Relaxed structures: FePdNi2

Films of FePdNi2 with (100) faces were cut to different thicknesses. Each has the bulk's composition, and bare surfaces. Indices refer to the conventional cell of the ordered crystal (I4/mmm). On the tetragonal axes of the simpler crystal in which Fe and Pd aren't told apart, (100) is of the type {110}. The in-plane lattice was held at the bulk's, and all atoms relaxed.

The (100) surface of FePdNi2 (I4/mmm), 3.6 Å film, spin-polarized, relaxed in PBEsol (VASP):
8
Lattice="7.1488 0 0 0 3.6302 0 0 0 14.8151" pbc="T T F"
Pd 0 1.815 6.284
Ni 1.932 0 6.623
Ni 5.216 0 6.623
Fe 3.574 1.815 6.769
Fe 0 0 8.046
Ni 1.642 1.815 8.192
Ni 5.507 1.815 8.192
Pd 3.574 0 8.531

The (100) surface of FePdNi2 (I4/mmm), 5.4 Å film, spin-polarized, relaxed in PBEsol (VASP):
12
Lattice="7.1488 0 0 0 3.6302 0 0 0 16.6302" pbc="T T F"
Pd 0 1.815 6.441
Fe 3.574 1.815 6.543
Ni 1.801 0 6.607
Ni 5.348 0 6.607
Fe 0 0 8.315
Pd 3.574 0 8.315
Ni 1.78 1.815 8.315
Ni 5.369 1.815 8.315
Ni 1.801 0 10.023
Ni 5.348 0 10.023
Fe 3.574 1.815 10.087
Pd 0 1.815 10.189

The (100) surface of FePdNi2 (I4/mmm), 7.3 Å film, spin-polarized, relaxed in PBEsol (VASP):
16
Lattice="7.1488 0 0 0 3.6302 0 0 0 18.4452" pbc="T T F"
Pd 0 1.815 6.416
Ni 1.828 0 6.604
Ni 5.321 0 6.604
Fe 3.574 1.815 6.58
Fe 0 0 8.233
Ni 1.791 1.815 8.294
Ni 5.358 1.815 8.294
Pd 3.574 0 8.355
Pd 0 1.815 10.09
Ni 1.784 0 10.151
Ni 5.365 0 10.151
Fe 3.574 1.815 10.212
Ni 1.747 1.815 11.842
Ni 5.402 1.815 11.842
Fe 0 0 11.865
Pd 3.574 0 12.029
